Orthorhombic Zr2ZnSi from first principles

The starting structure is a calculated one from the Alexandria database (agm004103910).

Structure relaxed by r2SCAN in our DFT code. Also run on that structure: the hybrid HSE06 (our DFT code). Relaxed separately: PBEsol (our DFT code) and the machine-learned potential PET-OMat-S.

Computing times, on virtual CPUs of a shared AMD EPYC server
Method | k-points | One run
r2SCAN (our DFT code) | 10×10×10 | 86 s on 1 CPU
r2SCAN (VASP) | 10×10×10 | not given
PBEsol (our DFT code) | 10×10×10 | 58 s on 1 CPU
r2SCAN+D3(BJ) (our DFT code) | 10×10×10 | 36 s on 1 CPU
HSE06 (our DFT code) | 10×10×10 | 1.9 min on 6 CPUs
PET-OMat-S | n/a | under 1 s on 1 CPU
One run is the wall time to compute the 4-atom cell from scratch, at fixed geometry with those k-points, plus any analysis of its bands, orbitals and charges, which differs between methods.

The Fermi velocity is from interpolated bands, which at times puts it 10 to 20% too low. HSE06 tends to make a metal's bands too wide and its moments too large, so a GGA is often nearer to measurement. The density of states is a broadened average over interpolated bands, and can be 20% or more from the value at the Fermi level itself.

The crystal is orthorhombic, Amm2 (No. 38), with a = 3.775 Å, b = 3.847 Å, c = 10.132 Å. Its sites are Si 2b (1/2, 0, 0.4306); Zn 2a (0, 0, 0.2777); Zr 2a (0, 0, 0.9992), 2b (1/2, 0, 0.7079).

Property | Method and value
Formation energy (eV/atom) | r2SCAN gives −0.685, PBEsol gives −0.672, PET-OMat-S gives −0.614
Volume per atom (Å³) | r2SCAN gives 18.39, PBEsol gives 17.94, PET-OMat-S gives 18.57
Bulk modulus (GPa) | PBEsol gives 135, PET-OMat-S gives 119
Density of states at E_F (states/eV per atom) | r2SCAN gives 0.56, HSE06 gives 0.46, PBEsol gives 0.62
Shear modulus (GPa) | PBEsol gives 80, PET-OMat-S gives 72
Debye temperature from elasticity (K) | PBEsol gives 448, PET-OMat-S gives 427
Highest phonon at Γ (cm⁻¹) | PBEsol gives 363, PET-OMat-S gives 342
Mean Fermi velocity (10⁵ m/s) | r2SCAN gives 4.2, HSE06 gives 5.1, PBEsol gives 3.8

It has no band gap in r2SCAN, and the states at the Fermi level are mainly Zr d. It has none in HSE06 either.

At 0 K, PBEsol finds no imaginary vibration at the zone centre.